Relaxed structures: ScSe

A uniaxial stress strained ScSe along [111]. Positive strain is tensile. The atoms and the rest of the lattice relaxed, so that the only stress is the imposed one.

ScSe (Fm-3m), relaxed in WC (SIESTA):
{"group": "Fm-3m", "cell": {"a": 5.432}, "sites": [["Sc", "4b", 0, 0, 0.5], ["Se", "4a", 0, 0, 0]]}

ScSe (Fm-3m), +0.8% uniaxial strain along [111], relaxed in PBE (VASP):
{"group": "R-3m", "cell": {"a": 3.864, "c": 9.569}, "sites": [["Sc", "3b", 0, 0, 0.5], ["Se", "3a", 0, 0, 0]]}

ScSe (Fm-3m), +0.8% uniaxial strain along [111], relaxed in PBEsol (ABINIT):
{"group": "R-3m", "cell": {"a": 3.805, "c": 9.423}, "sites": [["Sc", "3b", 0, 0, 0.5], ["Se", "3a", 0, 0, 0]]}

ScSe (Fm-3m), +0.8% uniaxial strain along [111], relaxed in WC (SIESTA):
{"group": "R-3m", "cell": {"a": 3.829, "c": 9.485}, "sites": [["Sc", "3b", 0, 0, 0.5], ["Se", "3a", 0, 0, 0]]}

ScSe (Fm-3m), +1.6% uniaxial strain along [111], relaxed in PBE (VASP):
{"group": "R-3m", "cell": {"a": 3.853, "c": 9.644}, "sites": [["Sc", "3b", 0, 0, 0.5], ["Se", "3a", 0, 0, 0]]}

ScSe (Fm-3m), +1.6% uniaxial strain along [111], relaxed in PBEsol (ABINIT):
{"group": "R-3m", "cell": {"a": 3.794, "c": 9.497}, "sites": [["Sc", "3b", 0, 0, 0.5], ["Se", "3a", 0, 0, 0]]}

ScSe (Fm-3m), +1.6% uniaxial strain along [111], relaxed in r2SCAN (VASP):
{"group": "R-3m", "cell": {"a": 3.845, "c": 9.623}, "sites": [["Sc", "3b", 0, 0, 0.5], ["Se", "3a", 0, 0, 0]]}

ScSe (Fm-3m), +1.6% uniaxial strain along [111], relaxed in WC (SIESTA):
{"group": "R-3m", "cell": {"a": 3.818, "c": 9.56}, "sites": [["Sc", "3b", 0, 0, 0.5], ["Se", "3a", 0, 0, 0]]}

ScSe (Fm-3m), +2.4% uniaxial strain along [111], relaxed in PBE (VASP):
{"group": "R-3m", "cell": {"a": 3.841, "c": 9.72}, "sites": [["Sc", "3b", 0, 0, 0.5], ["Se", "3a", 0, 0, 0]]}

ScSe (Fm-3m), +2.4% uniaxial strain along [111], relaxed in PBEsol (ABINIT):
{"group": "R-3m", "cell": {"a": 3.782, "c": 9.572}, "sites": [["Sc", "3b", 0, 0, 0.5], ["Se", "3a", 0, 0, 0]]}

ScSe (Fm-3m), +2.4% uniaxial strain along [111], relaxed in WC (SIESTA):
{"group": "R-3m", "cell": {"a": 3.807, "c": 9.636}, "sites": [["Sc", "3b", 0, 0, 0.5], ["Se", "3a", 0, 0, 0]]}

ScSe (Fm-3m), +2.4% uniaxial strain along [111], other dimensions held, relaxed in PBE (VASP):
{"group": "R-3m", "cell": {"a": 3.875, "c": 9.72}, "sites": [["Sc", "3b", 0, 0, 0.5], ["Se", "3a", 0, 0, 0]]}

ScSe (Fm-3m), +2.4% uniaxial strain along [111], other dimensions held, relaxed in PBEsol (ABINIT):
{"group": "R-3m", "cell": {"a": 3.816, "c": 9.572}, "sites": [["Sc", "3b", 0, 0, 0.5], ["Se", "3a", 0, 0, 0]]}

ScSe (Fm-3m), +2.4% uniaxial strain along [111], other dimensions held, relaxed in WC (SIESTA):
{"group": "R-3m", "cell": {"a": 3.842, "c": 9.636}, "sites": [["Sc", "3b", 0, 0, 0.5], ["Se", "3a", 0, 0, 0]]}
